Relaxed structures: ScPt6Zn

In ScPt6Zn, one Zn atom in 4 was replaced by Mg, Ga or Ag. All runs used one cell of 32 atoms, in which the atoms and the lattice relaxed.

ScPt6Zn (P4/mmm), relaxed in BEEF-vdW (VASP):
{"group": "P4/mmm", "cell": {"a": 3.995, "c": 7.959}, "sites": [["Pt", "1c", 0.5, 0.5, 0], ["Pt", "1d", 0.5, 0.5, 0.5], ["Pt", "4i", 0, 0.5, 0.2538], ["Sc", "1a", 0, 0, 0], ["Zn", "1b", 0, 0, 0.5]]}

Mg substituting for Zn in ScPt6Zn (P4/mmm), 1 in 4, relaxed in r2SCAN (our DFT code):
{"group": "I4/mmm", "cell": {"a": 7.891, "c": 15.718}, "sites": [["Mg", "2a", 0, 0, 0], ["Pt", "8f", 0.25, 0.25, 0.25], ["Pt", "8h", 0.2487, 0.2487, 0.5], ["Pt", "16n", 0, 0.2495, 0.3771], ["Pt", "16n", 0, 0.2514, 0.1227], ["Sc", "4d", 0, 0.5, 0.25], ["Sc", "4e", 0, 0, 0.249], ["Zn", "2b", 0, 0, 0.5], ["Zn", "4c", 0, 0.5, 0]]}

Mg substituting for Zn in ScPt6Zn (P4/mmm), 1 in 4, relaxed in PBEsol (our DFT code):
{"group": "I4/mmm", "cell": {"a": 7.844, "c": 15.63}, "sites": [["Mg", "2a", 0, 0, 0], ["Pt", "8f", 0.25, 0.25, 0.25], ["Pt", "8h", 0.2487, 0.2487, 0.5], ["Pt", "16n", 0, 0.2494, 0.3769], ["Pt", "16n", 0, 0.2515, 0.1229], ["Sc", "4d", 0, 0.5, 0.25], ["Sc", "4e", 0, 0, 0.249], ["Zn", "2b", 0, 0, 0.5], ["Zn", "4c", 0, 0.5, 0]]}

Mg substituting for Zn in ScPt6Zn (P4/mmm), 1 in 4, relaxed in BEEF-vdW (VASP):
{"group": "I4/mmm", "cell": {"a": 7.995, "c": 15.944}, "sites": [["Mg", "2a", 0, 0, 0], ["Pt", "8f", 0.25, 0.25, 0.25], ["Pt", "8h", 0.2485, 0.2485, 0.5], ["Pt", "16n", 0, 0.2497, 0.3763], ["Pt", "16n", 0, 0.2511, 0.1232], ["Sc", "4d", 0, 0.5, 0.25], ["Sc", "4e", 0, 0, 0.2491], ["Zn", "2b", 0, 0, 0.5], ["Zn", "4c", 0, 0.5, 0]]}

Mg substituting for Zn in ScPt6Zn (P4/mmm), 1 in 4, relaxed in HSE06 (our DFT code):
{"group": "I4/mmm", "cell": {"a": 7.876, "c": 15.69}, "sites": [["Mg", "2a", 0, 0, 0], ["Pt", "8f", 0.25, 0.25, 0.25], ["Pt", "8h", 0.249, 0.249, 0.5], ["Pt", "16n", 0, 0.2495, 0.3771], ["Pt", "16n", 0, 0.2512, 0.1227], ["Sc", "4d", 0, 0.5, 0.25], ["Sc", "4e", 0, 0, 0.2491], ["Zn", "2b", 0, 0, 0.5], ["Zn", "4c", 0, 0.5, 0]]}

Ga substituting for Zn in ScPt6Zn (P4/mmm), 1 in 4, relaxed in r2SCAN (our DFT code):
{"group": "I4/mmm", "cell": {"a": 7.896, "c": 15.674}, "sites": [["Ga", "2a", 0, 0, 0], ["Pt", "8f", 0.25, 0.25, 0.25], ["Pt", "8h", 0.2498, 0.2498, 0.5], ["Pt", "16n", 0, 0.25, 0.1226], ["Pt", "16n", 0, 0.2502, 0.3776], ["Sc", "4d", 0, 0.5, 0.25], ["Sc", "4e", 0, 0, 0.2507], ["Zn", "2b", 0, 0, 0.5], ["Zn", "4c", 0, 0.5, 0]]}

Ga substituting for Zn in ScPt6Zn (P4/mmm), 1 in 4, relaxed in PBEsol (our DFT code):
{"group": "I4/mmm", "cell": {"a": 7.852, "c": 15.575}, "sites": [["Ga", "2a", 0, 0, 0], ["Pt", "8f", 0.25, 0.25, 0.25], ["Pt", "8h", 0.2497, 0.2497, 0.5], ["Pt", "16n", 0, 0.2501, 0.3773], ["Pt", "16n", 0, 0.2501, 0.1228], ["Sc", "4d", 0, 0.5, 0.25], ["Sc", "4e", 0, 0, 0.2506], ["Zn", "2b", 0, 0, 0.5], ["Zn", "4c", 0, 0.5, 0]]}

Ga substituting for Zn in ScPt6Zn (P4/mmm), 1 in 4, relaxed in BEEF-vdW (VASP):
{"group": "I4/mmm", "cell": {"a": 7.997, "c": 15.908}, "sites": [["Ga", "2a", 0, 0, 0], ["Pt", "8f", 0.25, 0.25, 0.25], ["Pt", "8h", 0.25, 0.25, 0.5], ["Pt", "16n", 0, 0.25, 0.1233], ["Pt", "16n", 0, 0.2502, 0.377], ["Sc", "4d", 0, 0.5, 0.25], ["Sc", "4e", 0, 0, 0.2508], ["Zn", "2b", 0, 0, 0.5], ["Zn", "4c", 0, 0.5, 0]]}

Ga substituting for Zn in ScPt6Zn (P4/mmm), 1 in 4, relaxed in HSE06 (our DFT code):
{"group": "I4/mmm", "cell": {"a": 7.879, "c": 15.662}, "sites": [["Ga", "2a", 0, 0, 0], ["Pt", "8f", 0.25, 0.25, 0.25], ["Pt", "8h", 0.25, 0.25, 0.5], ["Pt", "16n", 0, 0.2498, 0.1227], ["Pt", "16n", 0, 0.2503, 0.3775], ["Sc", "4d", 0, 0.5, 0.25], ["Sc", "4e", 0, 0, 0.2509], ["Zn", "2b", 0, 0, 0.5], ["Zn", "4c", 0, 0.5, 0]]}

Ag substituting for Zn in ScPt6Zn (P4/mmm), 1 in 4, relaxed in r2SCAN (our DFT code):
{"group": "I4/mmm", "cell": {"a": 7.895, "c": 15.775}, "sites": [["Ag", "2a", 0, 0, 0], ["Pt", "8f", 0.25, 0.25, 0.25], ["Pt", "8h", 0.2467, 0.2467, 0.5], ["Pt", "16n", 0, 0.2486, 0.3766], ["Pt", "16n", 0, 0.254, 0.1236], ["Sc", "4d", 0, 0.5, 0.25], ["Sc", "4e", 0, 0, 0.2484], ["Zn", "2b", 0, 0, 0.5], ["Zn", "4c", 0, 0.5, 0]]}

Ag substituting for Zn in ScPt6Zn (P4/mmm), 1 in 4, relaxed in PBEsol (our DFT code):
{"group": "I4/mmm", "cell": {"a": 7.846, "c": 15.68}, "sites": [["Ag", "2a", 0, 0, 0], ["Pt", "8f", 0.25, 0.25, 0.25], ["Pt", "8h", 0.2472, 0.2472, 0.5], ["Pt", "16n", 0, 0.2488, 0.3765], ["Pt", "16n", 0, 0.2535, 0.1237], ["Sc", "4d", 0, 0.5, 0.25], ["Sc", "4e", 0, 0, 0.2486], ["Zn", "2b", 0, 0, 0.5], ["Zn", "4c", 0, 0.5, 0]]}

Ag substituting for Zn in ScPt6Zn (P4/mmm), 1 in 4, relaxed in BEEF-vdW (VASP):
{"group": "I4/mmm", "cell": {"a": 7.999, "c": 16.015}, "sites": [["Ag", "2a", 0, 0, 0], ["Pt", "8f", 0.25, 0.25, 0.25], ["Pt", "8h", 0.2462, 0.2462, 0.5], ["Pt", "16n", 0, 0.2487, 0.3758], ["Pt", "16n", 0, 0.2539, 0.1243], ["Sc", "4d", 0, 0.5, 0.25], ["Sc", "4e", 0, 0, 0.2484], ["Zn", "2b", 0, 0, 0.5], ["Zn", "4c", 0, 0.5, 0]]}

Ag substituting for Zn in ScPt6Zn (P4/mmm), 1 in 4, relaxed in HSE06 (our DFT code):
{"group": "I4/mmm", "cell": {"a": 7.882, "c": 15.745}, "sites": [["Ag", "2a", 0, 0, 0], ["Pt", "8f", 0.25, 0.25, 0.25], ["Pt", "8h", 0.2466, 0.2466, 0.5], ["Pt", "16n", 0, 0.2485, 0.3766], ["Pt", "16n", 0, 0.254, 0.1237], ["Sc", "4d", 0, 0.5, 0.25], ["Sc", "4e", 0, 0, 0.2483], ["Zn", "2b", 0, 0, 0.5], ["Zn", "4c", 0, 0.5, 0]]}
